Relaxed structures: Sc4In2AlN7

One point defect at a time was put into Sc4In2AlN7: N vacancy (site 4 of 7); In-on-Sc antisite (site 4 of 4); Al-on-In antisite (site 1 of 2). The perfect cell has 28 atoms. Its lattice was held, and the atoms relaxed.

Sc4In2AlN7 (Imm2), relaxed in r2SCAN:
{"group": "Imm2", "cell": {"a": 3.176, "b": 4.522, "c": 22.104}, "sites": [["Al", "2a", 0, 0, 0.0015], ["In", "2a", 0, 0, 0.4298], ["In", "2a", 0, 0, 0.7137], ["N", "2b", 0, 0.5, 0.0014], ["N", "2b", 0, 0.5, 0.1387], ["N", "2b", 0, 0.5, 0.2915], ["N", "2b", 0, 0.5, 0.4369], ["N", "2b", 0, 0.5, 0.5664], ["N", "2b", 0, 0.5, 0.7124], ["N", "2b", 0, 0.5, 0.8541], ["Sc", "2a", 0, 0, 0.1396], ["Sc", "2a", 0, 0, 0.286], ["Sc", "2a", 0, 0, 0.5681], ["Sc", "2a", 0, 0, 0.8599]]}

Sc4In2AlN7 (Imm2), relaxed in PBEsol:
{"group": "Imm2", "cell": {"a": 3.166, "b": 4.5, "c": 21.995}, "sites": [["Al", "2a", 0, 0, 0.0017], ["In", "2a", 0, 0, 0.4294], ["In", "2a", 0, 0, 0.7138], ["N", "2b", 0, 0.5, 0.0016], ["N", "2b", 0, 0.5, 0.1382], ["N", "2b", 0, 0.5, 0.2921], ["N", "2b", 0, 0.5, 0.4369], ["N", "2b", 0, 0.5, 0.567], ["N", "2b", 0, 0.5, 0.7124], ["N", "2b", 0, 0.5, 0.8534], ["Sc", "2a", 0, 0, 0.1396], ["Sc", "2a", 0, 0, 0.2858], ["Sc", "2a", 0, 0, 0.5682], ["Sc", "2a", 0, 0, 0.8599]]}

Sc4In2AlN7 (Imm2), relaxed in r2SCAN+D3(BJ)-ATM+SOC:
{"group": "Imm2", "cell": {"a": 3.169, "b": 4.51, "c": 22.049}, "sites": [["Al", "2a", 0, 0, 0.0015], ["In", "2a", 0, 0, 0.4298], ["In", "2a", 0, 0, 0.7137], ["N", "2b", 0, 0.5, 0.0014], ["N", "2b", 0, 0.5, 0.1387], ["N", "2b", 0, 0.5, 0.2915], ["N", "2b", 0, 0.5, 0.4369], ["N", "2b", 0, 0.5, 0.5664], ["N", "2b", 0, 0.5, 0.7124], ["N", "2b", 0, 0.5, 0.8541], ["Sc", "2a", 0, 0, 0.1396], ["Sc", "2a", 0, 0, 0.2859], ["Sc", "2a", 0, 0, 0.5681], ["Sc", "2a", 0, 0, 0.86]]}

A neutral N vacancy (site 4 of 7) in Sc4In2AlN7 (Imm2), 28-atom cell, relaxed in r2SCAN:
27
Lattice="3.1762 4.5221 0 3.1762 -4.5221 0 -1.5881 -2.261 -11.0519" pbc="T T T"
Al 1.588 -6.736 -11.017
N 1.588 -4.522 -10.97
Al 1.588 -2.308 -11.017
N 1.588 0 -11.018
N 0 -2.261 -9.562
N 3.176 -2.261 -9.561
Sc 0.064 0 -9.606
Sc 3.112 0 -9.606
N 1.588 0 -8.016
Sc 1.589 -2.157 -7.926
Sc 1.587 2.157 -7.926
In 3.096 -4.522 -6.365
N 0 -2.261 -6.358
N 3.176 -2.261 -6.356
In 3.257 0 -6.365
Sc 1.588 -2.242 -4.728
N 1.588 0 -4.655
Sc 1.588 2.242 -4.728
N 4.764 0 -4.561
N 3.176 -2.261 -3.195
N 3.176 2.261 -3.204
Sc -0.002 -0.002 -3.117
Sc 3.178 0.002 -3.117
In 1.587 -2.263 -1.574
In 1.589 2.263 -1.574
N 1.588 0 -1.358
N 4.764 0 -1.355

A neutral N vacancy (site 4 of 7) in Sc4In2AlN7 (Imm2), 28-atom cell, relaxed in PBEsol:
27
Lattice="3.1665 4.4996 0 3.1665 -4.4996 0 -1.5832 -2.2498 -10.9973" pbc="T T T"
Al 1.584 -6.707 -10.956
Al 1.583 -2.292 -10.956
N 1.583 0 -10.96
N 1.583 -4.5 -10.91
Sc 0.063 0 -9.555
Sc 3.104 0 -9.555
N 0 -2.25 -9.504
N 3.166 -2.25 -9.504
N 1.583 0 -7.99
Sc 1.584 -2.141 -7.887
Sc 1.583 2.141 -7.887
In 3.086 -4.5 -6.328
N 0 -2.25 -6.33
N 3.166 -2.25 -6.329
In 3.247 0 -6.328
Sc 1.583 -2.231 -4.706
Sc 1.584 2.231 -4.706
N 1.583 0 -4.626
N 4.75 0 -4.53
N 3.166 -2.25 -3.195
N 3.166 2.25 -3.203
Sc -0.001 -0.002 -3.102
Sc 3.168 0.002 -3.102
In 1.583 -2.252 -1.572
In 4.75 -2.248 -1.572
N 1.583 0 -1.355
N 4.75 0 -1.352

A neutral N vacancy (site 4 of 7) in Sc4In2AlN7 (Imm2), 28-atom cell, relaxed in r2SCAN+D3(BJ)-ATM+SOC:
27
Lattice="3.1686 4.5102 0 3.1686 -4.5102 0 -1.5843 -2.2551 -11.0243" pbc="T T T"
Al 1.585 -6.72 -10.989
Al 1.584 -2.3 -10.989
N 1.584 0 -10.99
N 1.584 -4.51 -10.943
Sc 0.062 0 -9.579
Sc 3.106 0 -9.579
N 0 -2.255 -9.539
N 3.169 -2.255 -9.539
N 1.584 0 -7.994
Sc 1.585 -2.154 -7.906
Sc 1.583 2.154 -7.906
In 3.088 -4.51 -6.35
In 3.249 0 -6.35
N 0 -2.255 -6.342
N 3.169 -2.255 -6.34
Sc 1.584 -2.237 -4.717
Sc 1.585 2.237 -4.717
N 1.584 0 -4.645
N 4.753 0 -4.552
N 3.169 -2.255 -3.188
N 3.169 2.255 -3.196
Sc -0.001 -0.002 -3.108
Sc 3.17 0.002 -3.108
In 1.583 -2.257 -1.57
In 1.585 2.257 -1.57
N 1.584 0 -1.356
N 4.753 0 -1.353

A neutral In-on-Sc antisite (site 4 of 4) in Sc4In2AlN7 (Imm2), 28-atom cell, relaxed in r2SCAN:
28
Lattice="3.1762 4.5221 0 3.1762 -4.5221 0 -1.5881 -2.261 -11.0519" pbc="T T T"
Al 1.588 -2.261 -11.042
Al 1.588 2.261 -11.042
N 0 -2.307 -9.6
N 3.176 -2.215 -9.6
Sc 3.176 0 -9.555
In 0 0 -9.507
Sc 1.588 -2.261 -7.959
Sc 1.588 2.261 -7.959
N 1.563 -4.522 -7.93
N 1.614 0 -7.93
N 0 -2.258 -6.359
N 3.176 -2.265 -6.359
In 0 0 -6.301
In 3.176 0 -6.297
Sc 1.588 -2.261 -4.733
Sc 1.588 2.261 -4.731
N 1.588 0 -4.601
N 4.764 0 -4.601
N 3.176 -2.261 -3.235
N 3.176 2.261 -3.235
Sc 0 0 -3.096
Sc 3.176 0 -3.096
In 1.588 -2.261 -1.576
In 1.588 2.261 -1.563
N 1.588 0 -1.409
N 4.765 0 -1.409
N 3.168 -2.261 -0.001
N 3.185 2.261 -0.001

A neutral In-on-Sc antisite (site 4 of 4) in Sc4In2AlN7 (Imm2), 28-atom cell, relaxed in PBEsol:
28
Lattice="3.1665 4.4996 0 3.1665 -4.4996 0 -1.5832 -2.2498 -10.9973" pbc="T T T"
Al 1.583 -2.25 -10.986
Al 1.583 2.25 -10.986
N 0 -2.302 -9.542
N 3.167 -2.197 -9.542
In 0 0 -9.454
Sc 3.166 0 -9.503
N 1.552 -4.5 -7.892
Sc 1.583 -2.25 -7.919
N 1.614 0 -7.892
Sc 1.583 2.25 -7.919
N 3.167 -2.254 -6.33
N 0 -2.246 -6.33
In 0 0 -6.265
In 3.166 0 -6.257
Sc 1.583 -2.25 -4.713
Sc 1.583 2.25 -4.71
N 1.583 0 -4.564
N 4.749 0 -4.564
N 3.166 -2.25 -3.236
N 3.167 2.25 -3.236
Sc 0 0 -3.082
Sc 3.166 0 -3.081
In 1.583 -2.25 -1.58
In 1.583 2.25 -1.566
N 1.583 -0.001 -1.404
N 4.75 0.001 -1.404
N 3.157 -2.249 -0.003
N 3.176 2.249 -0.003

A neutral In-on-Sc antisite (site 4 of 4) in Sc4In2AlN7 (Imm2), 28-atom cell, relaxed in r2SCAN+D3(BJ)-ATM+SOC:
28
Lattice="3.1686 4.5102 0 3.1686 -4.5102 0 -1.5843 -2.2551 -11.0243" pbc="T T T"
Al 1.584 -2.255 -11.014
Al 1.584 2.255 -11.014
N 0 -2.301 -9.576
N 3.169 -2.209 -9.576
In 0 0 -9.482
Sc 3.169 0 -9.53
N 1.559 -4.51 -7.91
Sc 1.584 -2.255 -7.94
N 1.61 0 -7.91
Sc 1.584 2.255 -7.94
N 0 -2.252 -6.344
N 3.169 -2.259 -6.344
In 0 0 -6.284
In 3.169 0 -6.28
Sc 1.584 -2.255 -4.722
Sc 1.584 2.255 -4.72
N 1.585 0 -4.589
N 4.753 0 -4.589
N 3.168 -2.255 -3.227
N 3.169 2.255 -3.227
Sc 0 0 -3.087
Sc 3.169 0 -3.087
In 1.584 -2.255 -1.573
In 1.584 2.255 -1.561
N 1.584 0 -1.405
N 4.753 0 -1.405
N 3.16 -2.255 -0.002
N 3.177 2.255 -0.002

A neutral Al-on-In antisite (site 1 of 2) in Sc4In2AlN7 (Imm2), 28-atom cell, relaxed in r2SCAN:
28
Lattice="3.1762 4.5221 0 3.1762 -4.5221 0 -1.5881 -2.261 -11.0519" pbc="T T T"
N 3.176 -2.277 -9.604
N 0 -2.245 -9.604
Sc 0 0 -9.586
Sc 3.176 0 -9.58
N 1.593 -4.521 -8.019
Sc 1.588 -2.261 -7.969
N 1.583 -0.001 -8.019
Sc 1.588 2.261 -7.977
N -0.005 -2.263 -6.338
N 3.181 -2.259 -6.338
In 0 0 -6.321
In 3.176 0 -6.319
Sc 1.588 -2.261 -4.668
Sc 1.588 2.261 -4.706
N 1.588 0.019 -4.599
N 4.765 -0.019 -4.599
N 3.11 -2.261 -3.117
N 3.243 2.261 -3.117
Sc 0 0 -3.05
Sc 3.176 0 -3.048
In 1.588 2.261 -1.564
Al 1.588 -2.261 -1.493
N 1.588 -0.129 -1.408
N 4.764 0.129 -1.408
N 3.107 -2.261 -0.073
N 3.245 2.261 -0.073
Al 0 0 -0.013
Al 3.176 0 -0.01

A neutral Al-on-In antisite (site 1 of 2) in Sc4In2AlN7 (Imm2), 28-atom cell, relaxed in PBEsol:
28
Lattice="3.1665 4.4996 0 3.1665 -4.4996 0 -1.5832 -2.2498 -10.9973" pbc="T T T"
N 3.166 -2.264 -9.543
N 0 -2.235 -9.543
Sc 0 0 -9.54
Sc 3.166 0 -9.528
N 1.588 -4.499 -7.99
N 1.579 -0.001 -7.99
Sc 1.583 -2.25 -7.931
Sc 1.583 2.25 -7.938
N -0.005 -2.252 -6.307
N 3.171 -2.248 -6.307
In 0 0 -6.29
In 3.166 0 -6.287
Sc 1.583 -2.25 -4.651
Sc 1.583 2.25 -4.68
N 1.583 0.019 -4.563
N 4.75 -0.019 -4.563
N 3.098 -2.25 -3.114
N 3.235 2.25 -3.114
Sc 0 0 -3.036
Sc 3.166 0 -3.035
In 1.583 2.25 -1.563
Al 1.583 -2.25 -1.498
N 1.583 -0.131 -1.404
N 4.75 0.131 -1.404
N 3.098 -2.25 -0.068
N 3.235 2.25 -0.068
Al 0 0 -0.006
Al 3.166 0 -0.005

A neutral Al-on-In antisite (site 1 of 2) in Sc4In2AlN7 (Imm2), 28-atom cell, relaxed in r2SCAN+D3(BJ)-ATM+SOC:
28
Lattice="3.1686 4.5102 0 3.1686 -4.5102 0 -1.5843 -2.2551 -11.0243" pbc="T T T"
N 3.168 -2.27 -9.58
N 0 -2.24 -9.58
Sc 0 0 -9.564
Sc 3.169 0 -9.555
N 1.589 -4.509 -7.999
N 1.58 -0.001 -7.999
Sc 1.584 2.255 -7.957
Sc 1.584 -2.255 -7.95
N -0.005 -2.257 -6.322
N 3.173 -2.253 -6.322
In 0 0 -6.305
In 3.169 0 -6.303
Sc 1.584 -2.255 -4.659
Sc 1.584 2.255 -4.693
N 1.584 0.019 -4.587
N 4.753 -0.019 -4.587
N 3.101 -2.255 -3.109
N 3.236 2.255 -3.109
Sc 0 0 -3.041
Sc 3.169 0 -3.04
In 1.584 2.255 -1.561
Al 1.584 -2.255 -1.492
N 1.584 -0.129 -1.405
N 4.753 0.129 -1.405
N 3.1 -2.255 -0.073
N 3.238 2.255 -0.073
Al 0 0 -0.012
Al 3.169 0 -0.01
